Crystal record: Zn4Se2TeS (Pm)

Zn4Se2TeS was modelled from Zn2SeTe (Pmn21; itself made from ZnTe by substitution) by making a 1 + 1 superlattice of Te and S (001) planes (on the ordered crystal's own axes).

GPAW relaxed the cell in PBEsol, with GPAW's PBE PAW data sets, plane waves to 500 eV, Gaussian smearing of 0.02 eV. That geometry also served for the hybrid PBE0 (VASP) and SCAN (VASP). A copy was also relaxed with the machine-learned potential SevenNet-l3i5.

Computing times, on virtual CPUs of a shared server
Method | k-points | One run
PBEsol (GPAW) | 7×4×4 | 4.2 min on 2 CPUs
SCAN (VASP) | 7×4×4 | not given
PBE0 (VASP) | 4×3×2 | not given
SevenNet-l3i5 | n/a | under 1 s on 1 CPU
One run is the wall time to compute the 8-atom cell from scratch, at fixed geometry with those k-points, plus any analysis of its bands, orbitals and charges, which differs between methods.

Spin-orbit coupling is left out of the properties listed below, though the crystal holds Te. The formation energy's elemental references include the S8 molecule.

The crystal is monoclinic (Pm). Its primitive cell in fractional coordinates:
a, b, c = 4.004, 6.577, 6.926 Å; α, β, γ = 90.01°, 90°, 90°
Zn 0.5 0.0239 0.0972
Zn 0.5 0.499 0.4071
Zn 0 0.0051 0.569
Zn 0 0.4755 0.927
Se 0.5 0.8731 0.4147
Se 0 0.3761 0.5799
S 0.5 0.376 0.0871
Te 0 0.8713 0.918

Band gap (eV): PBEsol gives 0.79, PBE0 gives 2.58, SCAN gives 1.28
Formation energy (eV/atom): PBEsol gives −0.608, SevenNet-l3i5 gives −0.644
Volume per atom (Å³): PBEsol gives 22.80, SevenNet-l3i5 gives 24.27
Bulk modulus (GPa): SevenNet-l3i5 gives 55
Harmonic-mean electron mass (m_e): PBEsol gives 0.117, SCAN gives 0.152
Harmonic-mean hole mass (m_e): PBEsol gives 0.27, SCAN gives 0.31

In PBEsol the gap is direct. The force field Stillinger-Weber disagrees on the bulk modulus, giving 79 GPa.

At 0 K, SevenNet-l3i5 finds no imaginary vibration in a supercell of 32 atoms.